Relaxed structures: MgAg3

Films of MgAg3 with (100) faces were cut to different thicknesses. Each has the bulk's composition, and bare surfaces. The in-plane lattice was held at the bulk's, and all atoms relaxed.

The (100) surface of MgAg3 (I4/mmm), 8.2 Å film, relaxed in PBEsol (VASP):
16
Lattice="4.0679 0 0 0 8.1951 0 0 0 19.1184" pbc="T T F"
Ag 2.034 0 6.54
Mg 2.034 4.098 6.488
Ag 0 2.011 6.574
Ag 0 6.184 6.574
Ag 0 4.098 8.507
Mg 0 0 8.562
Ag 2.034 2.047 8.553
Ag 2.034 6.148 8.553
Ag 2.034 0 10.612
Ag 0 2.051 10.566
Mg 2.034 4.098 10.557
Ag 0 6.145 10.566
Ag 2.034 2.086 12.545
Ag 2.034 6.109 12.545
Mg 0 0 12.63
Ag 0 4.098 12.579
